Relaxed structures: Sn2O3

In Sn2O3, a fraction x of the Sn atoms was replaced by Ge. Every composition used one cell of 10 atoms with 4 of these sites, and the atoms and the lattice relaxed.

Sn2O3 (R-3), relaxed in LDA (CP2K):
{"group": "R-3", "cell": {"a": 5.299, "c": 20.041}, "sites": [["O", "18f", 0.0004, 0.3504, 0.0552], ["Sn", "6c", 0, 0, 0.1085], ["Sn", "6c", 0, 0, 0.3333]]}

Sn3GeO6 (R3), relaxed in r2SCAN+rVV10 (our DFT code):
{"group": "R3", "cell": {"a": 5.264, "c": 20.054}, "sites": [["Ge", "3a", 0, 0, 0.1026], ["O", "9b", 0.0011, 0.3294, 0.0563], ["O", "9b", 0.0165, 0.6821, 0.2788], ["Sn", "3a", 0, 0, 0.3343], ["Sn", "3a", 0, 0, 0.6683], ["Sn", "3a", 0, 0, 0.8895]]}

Sn3GeO6 (R3), relaxed in rVV10 (our DFT code):
{"group": "R3", "cell": {"a": 5.403, "c": 19.597}, "sites": [["Ge", "3a", 0, 0, 0.1056], ["O", "9b", 0, 0.3332, 0.3923], ["O", "9b", 0.0201, 0.6867, 0.2762], ["Sn", "3a", 0, 0, 0.3347], ["Sn", "3a", 0, 0, 0.6677], ["Sn", "3a", 0, 0, 0.8863]]}

Sn3GeO6 (R3), relaxed in LDA (CP2K):
{"group": "R3", "cell": {"a": 5.251, "c": 19.44}, "sites": [["Ge", "3a", 0, 0, 0.8957], ["O", "9b", 0.0005, 0.6476, 0.0558], ["O", "9b", 0.0013, 0.3341, 0.6089], ["Sn", "3a", 0, 0, 0.1124], ["Sn", "3a", 0, 0, 0.3321], ["Sn", "3a", 0, 0, 0.6656]]}

SnGeO3 (R3), relaxed in rVV10 (our DFT code):
{"group": "R3", "cell": {"a": 5.216, "c": 19.704}, "sites": [["Ge", "3a", 0, 0, 0.1041], ["Ge", "3a", 0, 0, 0.6662], ["O", "9b", 0.0031, 0.6892, 0.7236], ["O", "9b", 0.0382, 0.3526, 0.2787], ["Sn", "3a", 0, 0, 0.3358], ["Sn", "3a", 0, 0, 0.887]]}

SnGeO3 (R3), relaxed in LDA (CP2K):
{"group": "R3", "cell": {"a": 5.061, "c": 19.49}, "sites": [["Ge", "3a", 0, 0, 0.1033], ["Ge", "3a", 0, 0, 0.6664], ["O", "9b", 0.0041, 0.6893, 0.7225], ["O", "9b", 0.0377, 0.3532, 0.2798], ["Sn", "3a", 0, 0, 0.3355], ["Sn", "3a", 0, 0, 0.8878]]}

SnGe3O6 (R3), relaxed in rVV10 (our DFT code):
{"group": "R3", "cell": {"a": 5.171, "c": 19.075}, "sites": [["Ge", "3a", 0, 0, 0.1081], ["Ge", "3a", 0, 0, 0.3335], ["Ge", "3a", 0, 0, 0.8923], ["O", "9b", 0.0012, 0.6887, 0.2757], ["O", "9b", 0.0014, 0.3117, 0.3908], ["Sn", "3a", 0, 0, 0.6667]]}

SnGe3O6 (R3), relaxed in LDA (CP2K):
{"group": "R3", "cell": {"a": 5.015, "c": 18.894}, "sites": [["Ge", "3a", 0, 0, 0.1072], ["Ge", "3a", 0, 0, 0.3332], ["Ge", "3a", 0, 0, 0.8931], ["O", "9b", 0.0002, 0.6877, 0.2769], ["O", "9b", 0.0224, 0.3554, 0.0563], ["Sn", "3a", 0, 0, 0.6669]]}

Ge2O3 (R-3), relaxed in rVV10 (our DFT code):
{"group": "R-3", "cell": {"a": 4.97, "c": 19.373}, "sites": [["Ge", "6c", 0, 0, 0.1063], ["Ge", "6c", 0, 0, 0.3333], ["O", "18f", 0.0005, 0.6463, 0.0549]]}
